Tetragonal Fe2Ni10AsP from first principles

Fe2Ni10AsP was built from FeNi5P (P4/mmm) by replacing 50% of the P by As in an ordered pattern.

Method
VASP relaxed the cell in PBEsol, with PBE PAW potentials (P, Fe, Ni, As), a 450 eV cutoff, Gaussian smearing of 0.1 eV. That geometry also served for the hybrid HSE06 (VASP).

Computing times, on virtual CPUs of a shared Intel Xeon server
Method | k-points | One run
PBEsol (VASP) | 6×6×6 | not given
r2SCAN+SOC (VASP) | 6×6×6 | not given
mBEEF (VASP) | 6×6×6 | not given
r2SCAN (VASP) | 6×6×6 | not given
HSE06 (VASP) | 6×6×6 | not given
PBEsol+DMFT (w2dynamics) | 8×8×8 | 16 min on 16 CPUs
One run is the wall time to compute the 14-atom cell from scratch, at fixed geometry with those k-points, plus any analysis of its bands, orbitals and charges, which differs between methods. HSE06 (VASP) takes its exact exchange from every second k-point along each axis. DMFT's k-points and times are for primitive cells, which can have fewer atoms, and one run covers its bands and all the iterations of its loop.

The formation energy's elemental references include orthorhombic P. The anisotropy is the energy with the spins across an axis, as a mean over such directions, less that with them along it. Here that axis is the crystal's main axis of symmetry. It is the spin-orbit part alone, with no dipolar or shape energy, for a perfectly ordered crystal at 0 K, from the magnetic force theorem on a finer k-mesh than the one listed (in the first method, 13×13×13). In tests on 17 metals, PBEsol gave the measured sign for 16, but came within a factor of two for only 10. HSE06 tends to make a metal's bands too wide and its moments too large, so a GGA is often nearer to measurement. The spins were started parallel, and another order may lie lower.

Properties
Property | PBEsol | HSE06
Formation energy (eV/atom) | −0.196 | n/a
Spin moment per atom (μB) | 0.68 | 0.74
Volume per atom (Å³) | 11.37 | n/a
Magnetocrystalline anisotropy (positive for an easy axis), in meV/atom | −0.013 | n/a

It has no band gap in PBEsol, and the states at the Fermi level are mainly Ni d and Fe d. It has none in HSE06 either. Dynamical mean-field theory (PBEsol+DMFT in w2dynamics; U = 6.6 eV and J = 0.82 eV on Fe d; U = 8.5 eV and J = 0.93 eV on Ni d; a static U of 2 eV on As p and 2 eV on P p) describes the paramagnet at 600 K. Such results depend on U and J, and some true Mott insulators stay metals. The paramagnet is a bad metal, in which d electrons of Fe scatter too strongly to form quasiparticles, so it has no mass enhancement. It has unscreened d moments of up to 2.7 μB.

Stability
At 0 K, the machine-learned potential PET-OMat-S finds no imaginary vibration in a supercell of 56 atoms. Its PBEsol energy of mixing from FeNi5P and FeNi5As in the P4/mmm structure is +8 meV/atom.

Structure
data_Fe2Ni10AsP
_symmetry_space_group_name_H-M 'I4/mmm'
_symmetry_Int_Tables_number 139
_cell_length_a 5.06
_cell_length_b 5.06
_cell_length_c 12.428
_cell_angle_alpha 90
_cell_angle_beta 90
_cell_angle_gamma 90
loop_
_atom_site_label
_atom_site_fract_x
_atom_site_fract_y
_atom_site_fract_z
As1 0 0 0.5
P1 0 0 0
Fe1 0 0.5 0.25
Ni1 0 0 0.2527
Ni2 0.2445 0.2445 0.1119